Relaxed structures from a DFT study of Sb on Mg's site in MgF2 (P42/mnm)

They can include metastable forms and reference structures, such as a clean host or a free molecule. Learned potentials proposed many of the starting structures, and made any amorphous part.

A periodic cell (F52Mg25Sb, charge -1), relaxed in r2SCAN:
78
Lattice="9.2388 0 -3.0447 0 4.6194 -9.1341 4.6194 9.2388 0" pbc="T T T"
Mg 6.9 6.927 -10.654
F 10.171 8.32 -10.637
F 8.33 10.091 -10.633
Mg 11.493 11.491 -10.603
F 10.127 12.929 -10.618
F 8.27 5.544 -10.386
Mg 4.633 9.264 -9.155
Sb 4.637 13.768 -9.151
Mg 4.6 4.644 -9.123
F 1.643 6.044 -9.078
F 5.965 6.062 -9.13
F 10.542 6.215 -9.062
F 7.821 7.833 -9.125
F 3.26 7.875 -9.127
Mg 9.238 9.196 -9.102
F 6.044 10.622 -9.146
F 10.607 10.616 -9.097
F 12.458 12.435 -9.114
F 7.857 12.458 -9.148
Mg 9.27 4.614 -8.987
F 12.979 10.164 -7.794
F 5.566 3.754 -7.669
F 8.244 10.095 -7.664
Mg 6.915 6.917 -7.606
Mg 11.546 6.949 -7.59
F 5.533 8.32 -7.647
F 3.706 10.147 -7.641
Mg 11.55 11.52 -7.554
Mg 6.95 11.603 -7.588
F 3.753 5.537 -7.548
F 8.315 5.548 -7.542
Mg 2.374 6.952 -7.545
F 10.167 8.386 -7.543
F 1.498 3.865 -6.808
Mg 4.667 9.24 -6.154
F 7.694 3.375 -6.083
Mg 4.664 4.557 -6.077
F 6.02 6.013 -6.072
F 10.593 5.994 -6.099
F 7.822 7.835 -6.092
F 3.262 7.854 -6.059
Mg 9.155 9.305 -6.083
F 6.078 10.587 -6.098
F 10.336 10.837 -6.149
F 3.526 2.986 -5.984
Mg 9.182 4.613 -6.016
F 12.51 10.221 -5.371
Mg 2.31 2.33 -4.584
Mg 6.854 2.307 -4.586
F 3.67 5.495 -4.598
Mg 6.932 6.925 -4.557
Mg 11.449 6.88 -4.598
F 5.548 8.319 -4.63
F 10.105 8.327 -4.622
F 10.134 3.68 -4.533
F 5.567 3.77 -4.49
F 8.325 5.525 -4.513
F 8.255 10.074 -4.485
F 0.854 3.664 -4.381
Mg 4.602 9.252 -3.168
F 12.177 7.762 -3.055
F 1.412 1.407 -3.046
F 5.997 1.381 -3.034
F 3.231 3.233 -3.04
F 7.826 3.182 -3.036
Mg 9.217 4.56 -3.014
Mg 4.596 4.654 -3.046
F 6.041 5.986 -3.05
F 10.577 5.95 -3.03
F 3.262 7.723 -3.047
F 7.918 7.753 -3.045
Mg 9.253 9.194 -3.038
F 5.637 8.259 -1.839
F 3.727 0.91 -1.541
Mg 2.342 2.328 -1.535
F 5.522 3.725 -1.537
F 3.68 5.534 -1.52
Mg 6.974 6.884 -1.524

A periodic cell (F52Mg25Sb, charge -3), relaxed in r2SCAN:
78
Lattice="9.2388 0 -3.0447 0 4.6194 -9.1341 4.6194 9.2388 0" pbc="T T T"
Mg 6.894 6.825 -10.75
F 10.208 8.31 -10.657
F 8.427 10.088 -10.667
Mg 11.571 11.432 -10.612
F 9.986 12.64 -10.533
F 8.523 6.051 -10.209
Mg 9.284 4.59 -9.274
F 1.569 6.066 -9.183
F 3.299 7.848 -9.164
Mg 4.625 4.563 -9.146
F 6.004 5.989 -9.141
F 7.695 8.034 -9.078
Mg 9.268 9.148 -9.141
Mg 4.657 9.242 -9.121
F 10.696 10.516 -9.073
F 6.042 10.668 -9.128
F 7.893 12.385 -9.103
F 12.435 12.442 -8.999
Mg 6.979 6.904 -7.671
F 5.524 3.672 -7.637
F 3.768 5.517 -7.628
F 8.412 5.566 -7.615
Mg 2.306 6.851 -7.643
F 5.56 8.3 -7.603
F 10.16 8.271 -7.608
F 8.393 10.106 -7.63
F 13.001 10.107 -7.637
Mg 7.05 11.496 -7.578
Mg 11.586 11.496 -7.573
F 3.712 9.997 -7.538
F 1.491 3.763 -7.115
F 7.727 3.416 -6.195
Mg 4.645 4.639 -6.134
Mg 9.274 4.6 -6.145
F 10.692 5.986 -6.098
F 6.043 6.061 -6.143
F 3.273 7.781 -6.114
F 7.875 7.803 -6.126
Mg 9.248 9.216 -6.095
F 6.111 10.538 -6.099
F 10.575 10.671 -6.115
F 3.531 3.019 -5.968
F 1.507 6.02 -6.035
Mg 4.677 9.164 -6.048
F 8.321 1.335 -5.009
F 5.69 3.972 -4.676
F 10.199 8.306 -4.658
Mg 2.358 2.272 -4.582
Mg 6.885 2.455 -4.639
F 10.176 3.676 -4.628
F 3.752 5.491 -4.569
F 8.381 5.491 -4.604
Mg 2.359 6.892 -4.59
Mg 6.991 6.913 -4.568
Mg 11.616 6.888 -4.593
F 5.582 8.275 -4.574
F 8.284 9.995 -4.572
F 0.938 3.659 -4.546
F 5.523 1.977 -3.331
F 3.26 7.806 -3.183
F 1.488 1.376 -3.094
F 3.234 3.231 -3.059
F 7.811 3.235 -3.061
Mg 4.717 4.54 -3.066
Mg 9.277 4.523 -3.084
F 10.661 5.887 -3.085
F 8.086 7.719 -3.139
Mg 9.455 9.248 -3.059
F 6.157 5.921 -3.049
Sb 13.177 8.439 -2.996
Mg 4.645 9.227 -2.894
F 6.785 0.356 -2.477
F 5.915 8.255 -1.894
F 3.837 0.875 -1.566
F 3.774 5.459 -1.588
Mg 7.113 6.893 -1.564
Mg 2.353 2.252 -1.549
F 5.587 3.717 -1.476

A periodic cell (F52Mg25Sb, charge -4, atomic moments summing to 0.5 μB), relaxed in r2SCAN:
78
Lattice="9.2388 0 -3.0447 0 4.6194 -9.1341 4.6194 9.2388 0" pbc="T T T"
Mg 6.754 6.93 -10.687
F 8.354 9.992 -10.723
Mg 11.449 11.572 -10.71
F 10.086 13.019 -10.697
F 7.877 5.501 -10.458
F 10.342 8.595 -10.549
Mg 9.122 4.725 -9.252
F 3.156 7.772 -9.178
F 7.711 7.849 -9.164
Mg 4.494 9.185 -9.157
F 6.085 10.309 -9.227
F 8.267 11.998 -9.21
F 12.371 12.425 -9.167
Mg 4.467 4.595 -9.137
F 5.782 6.099 -9.125
F 10.173 6.45 -9.102
Mg 9.223 9.196 -9.139
F 10.568 10.692 -9.114
Sb 1.198 4.301 -8.553
F 9.853 3.611 -7.666
F 8.154 5.529 -7.66
Mg 2.035 6.87 -7.68
F 3.608 10.119 -7.653
F 12.842 10.156 -7.665
Mg 6.953 11.315 -7.709
F 5.486 3.797 -7.612
F 3.741 5.654 -7.598
Mg 6.805 6.925 -7.638
F 5.43 8.326 -7.604
F 10.16 8.405 -7.582
F 8.208 9.886 -7.611
Mg 11.463 11.596 -7.626
F 3.398 2.853 -6.239
Mg 9.098 4.699 -6.199
F 10.504 6.109 -6.179
F 7.692 3.289 -6.102
Mg 4.4 4.659 -6.052
F 5.976 5.967 -6.131
F 3.174 7.774 -6.136
F 7.772 7.752 -6.079
F 12.236 7.917 -6.146
Mg 4.494 9.237 -6.116
Mg 9.17 9.181 -6.082
F 5.919 10.626 -6.142
F 10.479 10.682 -6.142
F 2.612 4.875 -5.246
F 10.267 3.96 -4.911
F 12.783 10.234 -4.829
Mg 2.222 2.434 -4.676
F 5.506 8.392 -4.697
Mg 6.82 2.298 -4.605
F 5.371 3.69 -4.619
F 8.267 5.484 -4.612
Mg 2.328 6.799 -4.644
Mg 11.47 6.938 -4.62
F 10.051 8.332 -4.572
F 8.186 10.089 -4.588
Mg 6.738 6.834 -4.508
F 4.268 6.067 -4.288
F 10.016 2.502 -3.193
F 1.317 1.416 -3.13
F 5.833 1.435 -3.122
F 3.186 3.209 -3.12
F 7.615 3.252 -3.076
Mg 9.278 4.411 -3.121
F 10.521 5.983 -3.113
F 7.846 7.749 -3.085
F 12.268 7.726 -3.102
Mg 4.509 9.21 -3.052
Mg 9.129 9.229 -3.076
Mg 4.612 4.633 -3.049
F 6.281 5.648 -2.985
F 5.427 7.808 -2.216
F 3.61 0.926 -1.593
Mg 2.123 2.319 -1.566
F 3.614 5.488 -1.559
F 5.333 3.617 -1.536
Mg 6.934 6.833 -1.513

A periodic cell (F52Mg25Sb, charge -4, atomic moments summing to 0.5 μB), relaxed in r2SCAN:
78
Lattice="9.2388 0 -3.0447 0 4.6194 -9.1341 4.6194 9.2388 0" pbc="T T T"
F 6.472 4.827 -11.2
Mg 6.865 6.68 -10.774
F 10.199 8.331 -10.656
F 8.388 10.079 -10.689
Mg 11.532 11.538 -10.641
F 8.541 5.916 -10.356
F 9.777 12.389 -10.421
Mg 9.299 4.592 -9.266
Mg 4.637 4.548 -9.158
F 1.504 6.073 -9.183
F 3.299 7.785 -9.155
F 6.279 10.325 -9.196
F 7.777 7.925 -9.073
Mg 4.647 9.203 -9.143
Mg 9.228 9.189 -9.131
F 10.715 10.493 -9.067
Sb 4.307 12.623 -9.124
F 5.967 6.024 -9.037
F 10.633 6.145 -9.045
F 7.806 12.436 -9.045
F 12.436 12.453 -9.02
Mg 6.835 11.52 -7.656
F 5.558 3.685 -7.628
F 3.759 5.512 -7.617
F 8.373 5.53 -7.606
Mg 2.271 6.839 -7.637
Mg 6.973 6.915 -7.64
F 5.555 8.3 -7.579
F 10.163 8.332 -7.576
F 8.341 10.141 -7.603
F 12.984 10.085 -7.612
Mg 11.582 11.479 -7.605
F 3.612 9.915 -7.546
F 1.7 3.921 -6.899
F 7.829 3.288 -6.189
Mg 4.626 4.597 -6.127
Mg 9.281 4.599 -6.133
F 6.027 6.045 -6.122
F 10.659 6.03 -6.08
F 3.272 7.743 -6.099
F 7.897 7.787 -6.112
Mg 4.623 9.168 -6.063
Mg 9.227 9.266 -6.076
F 6.03 10.584 -6.101
F 10.582 10.688 -6.141
F 3.633 2.935 -5.895
F 8.251 1.096 -4.856
Mg 6.943 2.407 -4.657
F 5.738 3.959 -4.663
F 10.277 8.37 -4.671
Mg 2.348 2.287 -4.607
F 10.196 3.705 -4.605
F 3.709 5.45 -4.573
F 8.31 5.409 -4.628
Mg 2.339 6.918 -4.571
Mg 6.976 6.904 -4.566
Mg 11.655 6.905 -4.581
F 5.569 8.272 -4.625
F 0.954 3.716 -4.532
F 8.21 9.935 -4.526
F 5.619 1.839 -3.421
F 8.226 7.563 -3.244
F 3.295 7.785 -3.176
F 1.338 1.543 -3.13
F 3.273 3.151 -3.077
F 7.828 3.194 -3.062
Mg 4.72 4.5 -3.077
Mg 9.261 4.544 -3.07
F 10.634 5.943 -3.12
F 6.077 5.985 -3.027
Mg 9.43 9.185 -3.036
Mg 4.7 9.2 -2.882
F 6.33 8.559 -2.172
F 3.83 0.873 -1.555
Mg 2.337 2.22 -1.555
F 3.676 5.305 -1.638
F 5.565 3.61 -1.52
Mg 7.067 6.949 -1.54

A periodic cell (F52Mg25Sb, charge -2, atomic moments summing to 0.5 μB), relaxed in r2SCAN:
78
Lattice="9.2388 0 -3.0447 0 4.6194 -9.1341 4.6194 9.2388 0" pbc="T T T"
Mg 6.916 6.829 -10.732
F 8.411 10.109 -10.667
F 10.2 8.313 -10.648
Mg 11.51 11.42 -10.636
F 9.979 12.667 -10.556
F 8.516 5.962 -10.18
F 1.575 6.077 -9.179
Mg 4.614 4.58 -9.144
Mg 9.318 4.631 -9.119
F 6.001 5.994 -9.147
F 3.307 7.865 -9.149
F 7.724 8.001 -9.094
Mg 4.678 9.245 -9.142
Mg 9.263 9.161 -9.137
F 10.689 10.533 -9.088
F 6.039 10.682 -9.129
F 7.859 12.421 -9.102
F 12.442 12.459 -9.113
Mg 6.977 6.913 -7.668
F 13.011 10.141 -7.672
F 5.557 3.701 -7.643
F 3.76 5.516 -7.619
F 8.392 5.54 -7.561
Mg 2.315 6.87 -7.641
F 5.563 8.311 -7.622
F 10.176 8.273 -7.615
F 3.737 10.084 -7.584
F 8.396 10.11 -7.631
Mg 7.046 11.492 -7.572
Mg 11.589 11.529 -7.616
F 1.261 3.624 -7.142
F 7.822 3.302 -6.167
F 10.57 10.689 -6.152
Mg 9.288 4.597 -6.095
Mg 4.66 4.652 -6.127
F 10.695 5.99 -6.102
F 6.048 6.065 -6.142
F 3.272 7.816 -6.12
F 7.89 7.805 -6.122
Mg 4.681 9.192 -6.098
Mg 9.268 9.212 -6.098
F 6.14 10.514 -6.076
F 3.462 3.089 -6.011
F 1.555 5.987 -6.026
F 12.835 10.312 -4.931
F 5.702 3.925 -4.689
Mg 2.375 2.276 -4.58
Mg 6.894 2.394 -4.644
F 10.192 3.685 -4.599
F 3.781 5.514 -4.557
F 8.382 5.493 -4.581
Mg 2.388 6.912 -4.579
Mg 6.99 6.917 -4.579
Mg 11.61 6.862 -4.593
F 5.57 8.287 -4.598
F 10.221 8.308 -4.629
F 8.312 10.022 -4.582
F 0.954 3.67 -4.513
F 5.561 1.942 -3.286
F 1.473 1.39 -3.08
F 3.25 3.229 -3.062
F 7.85 3.178 -3.078
Mg 4.737 4.537 -3.075
Mg 9.268 4.524 -3.063
F 6.16 5.927 -3.065
F 10.664 5.912 -3.083
F 3.263 7.819 -3.128
F 8.011 7.777 -3.118
Mg 9.433 9.264 -3.055
Sb 13.255 8.519 -3.02
Mg 4.673 9.246 -3.049
F 6.847 0.318 -2.503
F 5.731 8.203 -1.852
F 3.817 0.88 -1.561
F 3.778 5.465 -1.592
Mg 7.066 6.913 -1.563
Mg 2.375 2.274 -1.536
F 5.615 3.733 -1.486

A periodic cell (F52Mg25Sb, charge -4, atomic moments summing to 0.5 μB), relaxed in r2SCAN:
78
Lattice="9.2388 0 -3.0447 0 4.6194 -9.1341 4.6194 9.2388 0" pbc="T T T"
Mg 6.94 6.775 -10.703
F 10.192 8.347 -10.652
F 8.403 10.114 -10.684
Mg 11.562 11.51 -10.631
F 9.928 12.581 -10.48
F 8.581 5.945 -10.312
Mg 9.327 4.582 -9.269
Mg 4.635 4.584 -9.151
F 1.5 6.093 -9.173
F 3.288 7.81 -9.152
Mg 4.639 9.233 -9.151
F 6.274 10.364 -9.195
F 6.006 6.01 -9.061
F 7.771 7.952 -9.082
Mg 9.235 9.21 -9.13
F 10.687 10.541 -9.076
F 7.867 12.416 -9.086
Sb 4.295 12.608 -9.074
F 10.66 6.146 -9.032
F 12.452 12.462 -9.009
Mg 6.878 11.539 -7.66
F 5.554 3.707 -7.628
F 3.768 5.543 -7.628
F 8.375 5.544 -7.601
Mg 2.27 6.858 -7.627
Mg 6.976 6.925 -7.639
F 5.559 8.321 -7.595
F 10.168 8.345 -7.59
F 8.341 10.144 -7.604
F 12.974 10.096 -7.621
Mg 11.581 11.505 -7.6
F 3.611 9.92 -7.535
F 1.739 3.946 -6.929
F 7.833 3.289 -6.178
F 10.576 10.693 -6.154
Mg 4.629 4.628 -6.131
Mg 9.278 4.605 -6.135
F 10.657 6.031 -6.087
F 6.015 6.096 -6.136
F 3.282 7.757 -6.094
F 7.9 7.795 -6.12
Mg 4.639 9.179 -6.06
Mg 9.228 9.266 -6.079
F 6.029 10.612 -6.117
F 3.638 2.954 -5.887
F 8.226 1.116 -4.857
F 5.799 4.046 -4.712
F 10.266 8.381 -4.675
Mg 2.348 2.292 -4.603
Mg 6.899 2.41 -4.64
F 10.174 3.708 -4.596
F 8.319 5.438 -4.627
F 3.717 5.455 -4.571
Mg 2.354 6.922 -4.56
Mg 6.982 6.922 -4.56
Mg 11.65 6.905 -4.594
F 5.576 8.293 -4.618
F 8.167 9.917 -4.551
F 0.95 3.719 -4.547
F 5.409 2.02 -3.516
F 8.221 7.593 -3.21
F 3.295 7.806 -3.173
F 1.324 1.55 -3.13
F 3.196 3.203 -3.062
F 7.809 3.215 -3.052
Mg 4.737 4.44 -3.097
Mg 9.255 4.567 -3.072
F 10.645 5.945 -3.109
Mg 9.435 9.258 -3.058
F 6.084 5.984 -3.025
Mg 4.684 9.222 -2.879
F 6.549 0.453 -2.329
F 6.299 8.566 -2.156
F 3.704 5.323 -1.656
F 3.825 0.903 -1.553
Mg 2.32 2.237 -1.551
Mg 7.047 6.956 -1.554
F 5.577 3.626 -1.494

A periodic cell (F128Mg63Sb, charge +3), relaxed in r2SCAN:
192
Lattice="-9.2388 -9.2388 0 9.2388 -9.2388 0 0 -9.2388 12.1788" pbc="T T T"
Sb -0.003 -18.475 0.011
F -1.352 -15.358 0.001
Mg 4.619 -13.858 0.001
Mg 0.009 -13.848 0.002
F -3.227 -12.466 0.002
F 1.424 -12.492 0.001
F 6.05 -12.425 0.002
F 3.253 -10.665 0.001
F -6.118 -10.59 0.001
F -1.406 -10.648 0.001
Mg -4.606 -9.229 0.002
Mg 0 -9.238 0.002
Mg 4.605 -9.248 0.001
F -7.906 -7.907 0.001
F 6.115 -7.886 0
F -3.254 -7.812 0.001
F 1.405 -7.829 0.002
F -6.05 -6.052 0.002
F -1.424 -5.984 0.002
F 3.227 -6.011 0.001
Mg -0.01 -4.629 0.001
Mg 4.62 -4.62 0.002
F 1.35 -3.117 0
F -1.334 -1.332 0
F -0.879 -17.601 1.439
F -8.36 -10.117 1.442
Mg -2.41 -16.07 1.543
F 0.911 -14.831 1.505
F -3.735 -14.743 1.515
F -5.504 -12.975 1.514
F -0.928 -13.001 1.516
F 3.725 -12.966 1.532
Mg -6.828 -11.648 1.544
Mg 2.314 -11.553 1.521
Mg -2.31 -11.549 1.516
F -3.759 -10.165 1.517
F 0.92 -10.158 1.5
F 5.591 -10.147 1.504
F -5.592 -8.329 1.505
F -0.921 -8.32 1.501
F 3.759 -8.31 1.516
Mg -2.314 -6.923 1.521
Mg 2.309 -6.925 1.516
F -3.727 -5.511 1.532
F 0.927 -5.474 1.516
F -0.91 -3.643 1.504
Mg 2.42 -16.058 1.633
Mg 6.817 -11.657 1.633
F -3.151 -17.113 3.022
F 1.36 -17.118 2.991
F -1.364 -15.33 3.022
F -3.228 -12.465 3.025
F 1.415 -12.492 3.024
F -7.877 -12.384 3.021
F 3.253 -10.655 3.024
F -6.089 -10.602 3.022
F -1.403 -10.643 3.02
F 7.877 -10.599 2.991
Mg 0 -9.238 2.996
F -3.253 -7.822 3.025
F 1.402 -7.833 3.019
F -1.416 -5.984 3.024
F 3.227 -6.01 3.025
F 3.229 -15.249 3.142
Mg -4.619 -13.858 3.066
Mg 0.001 -13.864 3.052
Mg 4.618 -13.858 3.093
F 6.008 -12.467 3.142
Mg -4.624 -9.237 3.052
Mg 4.623 -9.239 3.052
Mg -0.002 -4.611 3.051
Mg -0.003 -18.476 3.307
F -3.703 -14.774 4.548
F -5.537 -12.941 4.547
Mg -2.312 -11.55 4.537
Mg 2.316 -11.555 4.547
F 0.921 -10.158 4.5
F -0.921 -8.318 4.5
Mg -2.316 -6.922 4.547
Mg 2.312 -6.925 4.536
F 3.671 -17.584 4.561
Mg -2.322 -16.157 4.609
Mg 2.304 -16.173 4.639
F 0.893 -14.805 4.561
F 5.53 -14.768 4.589
F -0.919 -12.967 4.554
F 3.708 -12.949 4.59
F 8.344 -12.909 4.562
Mg -6.919 -11.558 4.61
Mg 6.933 -11.543 4.639
F -3.728 -10.156 4.555
F 5.565 -10.131 4.561
F 3.727 -8.319 4.555
F 0.919 -5.507 4.553
F 0.92 -19.398 4.673
F -0.923 -17.557 4.675
Mg 0.001 -9.238 5.961
F 1.401 -21.704 6.112
F -1.392 -19.87 6.128
F 3.228 -19.879 6.112
Mg 4.619 -18.477 6.091
F -3.228 -17.076 6.112
F 1.39 -17.085 6.128
F -6.019 -15.257 6.057
F 3.219 -15.258 6.125
F -1.402 -15.25 6.112
Mg -4.62 -13.857 6.077
Mg -0.001 -13.858 6.091
Mg 4.619 -13.858 6.104
Mg 9.238 -13.858 6.091
F -3.22 -12.458 6.057
F 1.4 -12.466 6.07
F 6.018 -12.459 6.125
F -1.39 -10.63 6.054
F 3.227 -10.639 6.069
Mg 4.619 -9.238 6.091
F -3.228 -7.837 6.069
F 1.392 -7.846 6.053
F -1.401 -6.011 6.07
Mg -0.001 -18.477 6.219
Mg -6.934 -16.173 7.543
Mg -2.305 -11.542 7.543
F 0.923 -10.159 7.506
F -0.922 -8.316 7.506
F -0.92 -22.208 7.628
Mg -2.312 -20.791 7.645
Mg 2.315 -20.793 7.634
F -3.728 -19.397 7.627
F -5.567 -17.585 7.621
F 3.727 -17.559 7.627
Mg -2.317 -16.161 7.635
Mg 2.311 -16.165 7.645
Mg 6.918 -16.157 7.572
F -8.345 -14.806 7.62
F -3.709 -14.767 7.592
F 5.535 -14.775 7.634
F 0.918 -14.748 7.628
F -5.53 -12.948 7.593
F -0.894 -12.909 7.621
F 3.703 -12.942 7.634
Mg 2.322 -11.559 7.572
F -3.672 -10.131 7.621
F 0.92 -19.397 7.681
F -0.922 -17.558 7.682
Mg 0.001 -9.238 8.869
F -6.009 -15.249 9.04
F -3.229 -12.467 9.039
Mg 0.001 -23.104 9.13
Mg -4.623 -18.478 9.13
Mg 4.623 -18.478 9.13
Mg -4.619 -13.857 9.088
Mg -0.001 -13.852 9.13
Mg 4.619 -13.858 9.115
F -3.227 -21.705 9.157
F 1.415 -21.732 9.158
F -1.403 -19.883 9.162
F 3.252 -19.894 9.157
Mg -0.001 -18.477 9.185
F -7.877 -17.119 9.193
F -3.254 -17.061 9.158
F 1.402 -17.073 9.162
F 6.089 -17.114 9.159
F 3.227 -15.25 9.157
F 7.876 -15.332 9.16
F -1.417 -15.223 9.158
F 1.362 -12.384 9.159
F -1.359 -10.598 9.194
F 3.149 -10.602 9.16
Mg -6.817 -16.058 10.549
Mg -2.423 -11.659 10.549
Mg 6.827 -16.068 10.637
Mg 2.411 -11.649 10.637
F 0.91 -24.072 10.677
F -0.928 -22.241 10.666
F 3.726 -22.205 10.65
Mg -2.31 -20.79 10.666
Mg 2.313 -20.792 10.661
F -3.76 -19.406 10.666
F 0.92 -19.396 10.681
F 5.591 -19.387 10.676
F -5.593 -17.57 10.677
F -0.921 -17.558 10.681
F 3.758 -17.551 10.665
F 8.362 -17.602 10.739
Mg -2.314 -16.162 10.661
Mg 2.309 -16.166 10.665
F -3.726 -14.749 10.65
F 0.927 -14.715 10.665
F 5.504 -14.741 10.667
F 3.736 -12.975 10.667
F -0.91 -12.883 10.676
F 0.877 -10.114 10.742

A periodic cell (F128Mg63Sb, charge +1), relaxed in r2SCAN:
192
Lattice="-9.2388 -9.2388 0 9.2388 -9.2388 0 0 -9.2388 12.1788" pbc="T T T"
Sb 0.123 -0.129 0.001
Mg -2.34 -16.142 1.536
F -3.71 -14.768 1.52
F 0.912 -14.76 1.526
F -5.51 -12.97 1.501
F -0.934 -12.968 1.513
F 3.707 -12.949 1.53
Mg -2.319 -11.544 1.515
Mg 2.304 -11.546 1.518
F -3.743 -10.153 1.506
F 5.512 -10.156 1.528
F 0.906 -10.145 1.507
F -5.564 -8.323 1.524
F -0.922 -8.315 1.506
F 3.721 -8.307 1.514
Mg -2.319 -6.914 1.516
Mg 2.303 -6.916 1.514
F -3.721 -5.515 1.53
F 0.918 -5.485 1.502
F -0.912 -3.668 1.524
F -0.901 -17.577 1.594
Mg 2.367 -16.083 1.574
Mg -6.861 -11.605 1.569
Mg 6.84 -11.606 1.574
F -8.25 -10.214 1.838
F -3.21 -17.083 3.047
F 1.383 -17.056 3.045
F -1.397 -15.273 3.046
Mg -0.01 -13.852 3.047
F -3.23 -12.455 3.032
F 1.395 -12.461 3.034
F -1.409 -10.632 3.027
F 3.219 -10.636 3.035
F 7.815 -10.62 3.043
Mg -4.619 -9.233 3.048
Mg -0.006 -9.23 3.013
Mg 4.608 -9.23 3.047
F -3.235 -7.824 3.03
F 1.394 -7.825 3.026
F -1.408 -5.996 3.029
F 3.219 -6.009 3.03
Mg 0.001 -4.611 3.047
F 3.228 -15.242 3.092
Mg -4.618 -13.858 3.054
Mg 4.612 -13.852 3.063
F -7.804 -12.492 3.067
F 6.002 -12.466 3.093
F -5.976 -10.668 3.071
Mg -0.014 -18.464 3.21
F 0.909 -10.146 4.522
F -0.92 -8.316 4.524
F 0.912 -19.391 4.648
F -0.928 -17.556 4.644
F 3.688 -17.57 4.561
Mg -2.323 -16.156 4.587
Mg 2.298 -16.163 4.595
F -3.71 -14.765 4.561
F 0.896 -14.771 4.566
F 5.526 -14.765 4.57
F -5.525 -12.949 4.568
F -0.922 -12.944 4.56
F 3.701 -12.943 4.573
F 8.335 -12.921 4.56
Mg -6.919 -11.554 4.593
Mg -2.317 -11.541 4.551
Mg 2.306 -11.547 4.552
Mg 6.924 -11.537 4.595
F -3.706 -10.134 4.566
F 5.531 -10.135 4.565
F 3.707 -8.318 4.561
Mg -2.315 -6.918 4.552
Mg 2.307 -6.919 4.55
F 0.904 -5.528 4.563
Mg -0.002 -9.233 6.011
F 1.399 -21.699 6.102
F -1.403 -19.868 6.107
F 3.223 -19.872 6.102
Mg 4.614 -18.468 6.085
F -3.233 -17.067 6.1
F 1.389 -17.076 6.106
F 6.008 -17.066 6.071
F -6.02 -15.253 6.072
F 3.214 -15.254 6.1
F -1.409 -15.244 6.099
F 7.831 -15.243 6.072
Mg -4.62 -13.854 6.086
Mg 4.616 -13.856 6.086
Mg 9.234 -13.85 6.083
Mg -0.008 -13.849 6.086
F -3.223 -12.451 6.072
F 1.395 -12.458 6.07
F 6.014 -12.455 6.1
F -1.4 -10.626 6.066
F 3.222 -10.635 6.069
Mg 4.613 -9.232 6.088
F 1.394 -7.836 6.065
Mg -0.005 -18.474 6.16
F 0.915 -10.148 7.523
F -0.922 -8.31 7.527
F -0.921 -22.187 7.609
Mg -2.318 -20.785 7.621
Mg 2.308 -20.783 7.618
F -3.707 -19.378 7.606
F 0.908 -19.386 7.65
F -5.551 -17.573 7.612
F -0.921 -17.557 7.648
F 3.704 -17.554 7.609
Mg -6.937 -16.162 7.577
Mg -2.317 -16.157 7.619
Mg 2.302 -16.158 7.621
Mg 6.917 -16.155 7.585
F -8.343 -14.772 7.604
F -3.71 -14.762 7.601
F 0.899 -14.765 7.606
F 5.527 -14.767 7.611
F 3.712 -12.952 7.604
F -5.535 -12.939 7.599
F -0.904 -12.921 7.61
Mg 2.319 -11.554 7.579
Mg -2.313 -11.533 7.578
F -3.706 -10.132 7.606
Mg -0.011 -9.222 8.96
Mg -0.008 -23.091 9.123
F -3.23 -21.696 9.141
F 1.397 -21.7 9.135
F -1.411 -19.874 9.145
F 3.219 -19.874 9.137
Mg -4.618 -18.476 9.123
Mg 4.607 -18.466 9.123
F -7.852 -17.055 9.128
F -3.236 -17.064 9.142
F 1.391 -17.067 9.145
F 6.031 -17.082 9.125
F 7.843 -15.273 9.127
F -6.009 -15.24 9.08
F -1.411 -15.234 9.14
F 3.217 -15.249 9.14
Mg 4.619 -13.859 9.119
Mg -4.624 -13.849 9.109
Mg -0.002 -13.848 9.123
F -3.236 -12.462 9.08
F 1.431 -12.49 9.103
F 3.264 -10.671 9.102
F -1.419 -10.619 9.131
Mg -0.009 -18.471 9.159
F 0.991 -10.211 10.334
F 0.914 -23.998 10.644
F 3.708 -22.186 10.642
F 5.512 -19.389 10.643
F -5.562 -17.563 10.647
F 8.339 -17.577 10.578
Mg -6.869 -16.082 10.597
Mg 6.898 -16.142 10.637
F -3.72 -14.753 10.641
F -0.915 -12.903 10.646
Mg -2.401 -11.602 10.6
Mg 2.376 -11.608 10.603
F -0.933 -22.208 10.658
Mg -2.32 -20.785 10.659
Mg 2.304 -20.785 10.653
F -3.743 -19.394 10.667
F 0.905 -19.385 10.665
F -0.923 -17.554 10.666
F 3.723 -17.546 10.659
Mg -2.318 -16.152 10.655
Mg 2.303 -16.157 10.657
F 5.528 -14.769 10.653
F 0.919 -14.726 10.665
F 3.728 -12.973 10.673
F 1.449 -26.17 12.174
F -1.366 -24.557 12.176
Mg -0.001 -23.093 12.175
Mg 4.612 -23.091 12.175
F -3.228 -21.7 12.177
F 1.402 -21.704 12.175
F 5.994 -21.716 12.176
F -1.411 -19.874 12.175
F 3.22 -19.883 12.175
F 7.675 -19.919 12.178
F -6.12 -19.815 12.174
Mg -4.631 -18.458 12.176
Mg -0.008 -18.47 12.176
Mg 4.607 -18.479 12.176
F -3.246 -17.051 12.175
F 1.392 -17.064 12.175
F 6.071 -17.115 12.176
F 3.223 -15.252 12.175
F -6 -15.237 12.176
F -1.42 -15.223 12.176
Mg 4.638 -13.878 12.177
Mg -0.017 -13.833 12.173
F 1.337 -12.34 12.175
